Relaxed structures: YSc2N3

Biaxial strain was applied to YSc2N3 in the (0001) plane. Positive strain is tensile. Indices refer to the conventional cell of the ordered crystal (P-3m1). On the cubic axes of the simpler crystal in which Sc and Y aren't told apart, (0001) is of the type {111}. The atoms and the rest of the lattice relaxed, so that the only stress is the imposed one.

YSc2N3 (P-3m1), -0.8% biaxial strain in the (0001) plane, relaxed in PBE (VASP):
{"group": "P-3m1", "cell": {"a": 3.264, "c": 8.082}, "sites": [["N", "1a", 0, 0, 0], ["N", "2d", "1/3", "2/3", 0.3201], ["Sc", "2d", "1/3", "2/3", 0.8402], ["Y", "1b", 0, 0, 0.5]]}

YSc2N3 (P-3m1), -1.6% biaxial strain in the (0001) plane, relaxed in PBE (VASP):
{"group": "P-3m1", "cell": {"a": 3.238, "c": 8.111}, "sites": [["N", "1a", 0, 0, 0], ["N", "2d", "1/3", "2/3", 0.3199], ["Sc", "2d", "1/3", "2/3", 0.8403], ["Y", "1b", 0, 0, 0.5]]}

YSc2N3 (P-3m1), -2.4% biaxial strain in the (0001) plane, relaxed in PBE (VASP):
{"group": "P-3m1", "cell": {"a": 3.211, "c": 8.14}, "sites": [["N", "1a", 0, 0, 0], ["N", "2d", "1/3", "2/3", 0.3198], ["Sc", "2d", "1/3", "2/3", 0.8403], ["Y", "1b", 0, 0, 0.5]]}

YSc2N3 (P-3m1), -2.4% biaxial strain in the (0001) plane, other dimensions held, relaxed in PBE (VASP):
{"group": "P-3m1", "cell": {"a": 3.211, "c": 8.054}, "sites": [["N", "1a", 0, 0, 0], ["N", "2d", "1/3", "2/3", 0.3196], ["Sc", "2d", "1/3", "2/3", 0.8404], ["Y", "1b", 0, 0, 0.5]]}
